Crystal record: TaMnB4 (P63mc)

The starting structure is that of WB2 (P6_3/mmc), with W replaced by equal parts of Ta and Mn in one ordered arrangement.

Method
We optimised the atoms and lattice with plane-wave PBEsol in GPAW, keeping the symmetry. We then ran r2SCAN (Quantum ESPRESSO) on the result.

Computing times, on virtual CPUs of a shared server
Method | k-points | One run
PBEsol (GPAW) | 13×13×3 | 99 s on 6 CPUs
r2SCAN (Quantum ESPRESSO) | 13×13×3 | not given
One run is the wall time to compute the 12-atom cell from scratch, at fixed geometry with those k-points, plus any analysis of its bands, orbitals and charges, which differs between methods.

The density of states is a broadened average over interpolated bands, and can be 20% or more from the value at the Fermi level itself. The formation energy's elemental references include antiferromagnetic fcc Mn. The spins were started parallel.

Structure
{"space_group": "P63mc (No. 186)", "abc_angstrom": [2.994, 2.994, 13.387], "angles": [90, 90, 120], "sites": [["B", "2b", 0.6667, 0.3333, 0.0328], ["B", "2b", 0.6667, 0.3333, 0.4869], ["B", "2a", 0, 0, 0.2407], ["B", "2b", 0.6667, 0.3333, 0.2381], ["Mn", "2b", 0.3333, 0.6667, 0.1389], ["Ta", "2b", 0.3333, 0.6667, 0.3625]]}

Properties
Formation energy (eV/atom): PBEsol gives −0.477
Spin moment per atom (μB): PBEsol gives 0.21, r2SCAN gives 0.36
Volume per atom (Å³): PBEsol gives 8.66
Density of states within 0.4 eV of E_F (states/eV per atom): PBEsol gives 0.39, r2SCAN gives 0.27

It has no band gap in PBEsol, and the states at the Fermi level are mainly Mn d.